Relaxed structures: Be2SSe

A uniaxial stress strained Be2SSe along [100]. Positive strain is tensile. The atoms and the rest of the lattice relaxed, so that the only stress is the imposed one.

Be2SSe (I-42d), -0.8% uniaxial strain along [100], relaxed in r2SCAN (VASP):
{"group": "I2_12_12_1", "cell": {"a": 4.98, "b": 5.031, "c": 10.056}, "sites": [["Be", "4a", 0.2318, 0, 0.25], ["Be", "4b", 0.25, 0.4819, 0], ["S", "4c", 0, 0.25, 0.125], ["Se", "4c", 0, 0.25, 0.625]]}

Be2SSe (I-42d), -0.8% uniaxial strain along [100], relaxed in PBEsol (VASP):
{"group": "I2_12_12_1", "cell": {"a": 4.948, "b": 4.999, "c": 9.99}, "sites": [["Be", "4a", 0.2312, 0, 0.25], ["Be", "4b", 0.25, 0.4813, 0], ["S", "4c", 0, 0.25, 0.125], ["Se", "4c", 0, 0.25, 0.625]]}

Be2SSe (I-42d), +0.8% uniaxial strain along [100], relaxed in r2SCAN (VASP):
{"group": "I2_12_12_1", "cell": {"a": 5.009, "b": 5.06, "c": 10.01}, "sites": [["Be", "4a", 0.2319, 0.5, 0.25], ["Be", "4b", 0.25, 0.018, 0], ["S", "4c", 0, 0.25, 0.125], ["Se", "4c", 0, 0.25, 0.625]]}

Be2SSe (I-42d), +0.8% uniaxial strain along [100], relaxed in PBEsol (VASP):
{"group": "I2_12_12_1", "cell": {"a": 4.976, "b": 5.027, "c": 9.944}, "sites": [["Be", "4a", 0.2312, 0.5, 0.25], ["Be", "4b", 0.25, 0.0186, 0], ["S", "4c", 0, 0.25, 0.125], ["Se", "4c", 0, 0.25, 0.625]]}

Be2SSe (I-42d), +1.6% uniaxial strain along [100], relaxed in r2SCAN (VASP):
{"group": "I2_12_12_1", "cell": {"a": 4.998, "b": 5.1, "c": 9.988}, "sites": [["Be", "4a", 0.2318, 0.5, 0.25], ["Be", "4b", 0.25, 0.018, 0], ["S", "4c", 0, 0.25, 0.1249], ["Se", "4c", 0, 0.25, 0.6251]]}

Be2SSe (I-42d), +1.6% uniaxial strain along [100], relaxed in PBEsol (VASP):
{"group": "I2_12_12_1", "cell": {"a": 4.965, "b": 5.067, "c": 9.922}, "sites": [["Be", "4a", 0.2312, 0.5, 0.25], ["Be", "4b", 0.25, 0.0185, 0], ["S", "4c", 0, 0.25, 0.125], ["Se", "4c", 0, 0.25, 0.625]]}

Be2SSe (I-42d), +1.6% uniaxial strain along [100], other dimensions held, relaxed in r2SCAN (VASP):
{"group": "I2_12_12_1", "cell": {"a": 5.02, "b": 5.1, "c": 10.033}, "sites": [["Be", "4a", 0.2319, 0.5, 0.25], ["Be", "4b", 0.25, 0.0179, 0], ["S", "4c", 0, 0.25, 0.125], ["Se", "4c", 0, 0.25, 0.625]]}

Be2SSe (I-42d), +1.6% uniaxial strain along [100], other dimensions held, relaxed in PBEsol (VASP):
{"group": "I2_12_12_1", "cell": {"a": 4.987, "b": 5.067, "c": 9.967}, "sites": [["Be", "4a", 0.2313, 0.5, 0.25], ["Be", "4b", 0.25, 0.0185, 0], ["S", "4c", 0, 0.25, 0.125], ["Se", "4c", 0, 0.25, 0.625]]}
